Crystal record: BaYNiO4 (Pnma)

The starting structure is that of BaLaAlO4 (P212121), with Al replaced by Ni, and La replaced by Y.

Method
VASP relaxed the atoms and the lattice in PBE+U, with PBE PAW potentials (O, Ni_pv, Y_sv, Ba_sv_GW), a 520 eV cutoff, Gaussian smearing of 0.05 eV, U = 6.2 eV on Ni d and 4×4×2 k-points along the computed cell's own vectors. r2SCAN was run once at that geometry, with no U, from the same starting spins. The spins are collinear and spin–orbit coupling is left out, so no moment has an orbital part. An atom's moment is the part within a sphere round it, so the atoms' moments needn't add up to the cell's. In a test, such moments on V to Ni lay typically 0.2 to 0.4 μB from measured ordered moments. In a test, a search of spin orders like the one below ended with antiparallel spins for three in four known antiferromagnets, and with parallel ones for seven in eight ferromagnets.

Computing times, on virtual CPUs of a shared Intel Xeon server
Method | k-points | Work | Runs | Total CPU time
PBE+U (VASP) | 4×4×2 | 1 cell of 28 atoms, relaxed | 10 | 18 h
r2SCAN (VASP) | 4×4×2 | 1 cell of 28 atoms, fixed geometry | 1 | 2.3 h
A total includes any relaxation, mostly from another method's geometry, and further runs for band edges, spin states, other properties or references, whose cells and meshes can differ.

The atoms moved far, or the cell changed much in shape, as it relaxed. So its bonds may not be those of the starting structure. In a metal, r2SCAN tends to overstate moments. The PBE+U formation energy is against the pure elements, each relaxed by the same method but with no U on Ni. It includes the fitted corrections of Wang et al. (2021) that the Materials Project uses: −0.687 eV for each O and −2.541 eV for each Ni. In a test on known compounds, such values lay typically 0.05 eV per atom from measured enthalpies, and over 0.18 in one case of ten. It doesn't show whether the crystal is stable against other compounds.

Structure
The crystal is orthorhombic (Pnma). Its 28-atom cell in extended XYZ format, in Å:
28
Lattice="5.6857 0 0 0 6.6666 0 0 0 9.9413" pbc="T T T"
O 4.317 3.116 8.061
O 1.474 0.217 1.88
O 1.369 6.449 6.851
O 4.211 3.551 3.091
O 1.421 5 0
O 4.264 5 0
O 4.264 1.667 4.971
O 1.421 1.667 4.971
O 1.369 3.116 8.061
O 4.211 0.217 1.88
O 4.317 6.449 6.851
O 1.474 3.551 3.091
O 2.843 3.909 5.872
O 0 6.091 4.069
O 2.843 0.576 9.04
O 0 2.758 0.901
Ni 0 3.83 9.173
Ni 2.843 6.17 0.768
Ni 0 0.496 5.739
Ni 2.843 2.837 4.203
Y 2.843 1.693 6.993
Y 2.843 5.026 7.919
Y 0 4.974 2.022
Y 0 1.64 2.948
Ba 0 0.624 9.169
Ba 2.843 6.042 4.198
Ba 2.843 2.709 0.772
Ba 0 3.958 5.743

Spin moments in μB, in the same order of atoms:
PBE+U: −0.11 −0.11 −0.11 −0.11 −0.11 −0.11 −0.11 −0.11 −0.11 −0.11 −0.11 −0.11 −0.05 −0.05 −0.05 −0.05 1.41 1.41 1.41 1.41 0.01 0.01 0.01 0.01 0.00 0.00 0.00 0.00
r2SCAN: −0.02 −0.02 −0.02 −0.02 −0.02 −0.02 −0.02 −0.02 −0.02 −0.02 −0.02 −0.02 0.12 0.12 0.12 0.12 0.90 0.90 0.90 0.90 0.01 0.01 0.01 0.01 0.00 0.00 0.00 0.00

Results
Property | Method and value
Net spin moment of the 28-atom cell | PBE+U gives 4.00 μB, r2SCAN gives 3.99 μB
Formation energy | PBE+U gives −2.661 eV/atom
Volume | PBE+U gives 13.46 Å³ per atom

In PBE+U the state given has parallel spins, and no gap or one of under 0.1 eV. Its spins started with sizes of 3 μB on Ni. The crystal was first relaxed from a start with parallel spins, and two other patterns of signs were then tried at that geometry. The first state is the one given. The nearest other had antiparallel spins that cancel, and lay 16 meV per atom of Ni above it. An order that wasn't tried may lie lower. The relaxation kept the symmetry of the atoms and their starting spins. Any distortions of under 0.02 Å were then averaged out. The crystal started in the space group P212121 and ended in Pnma. r2SCAN reached another spin state than PBE+U did.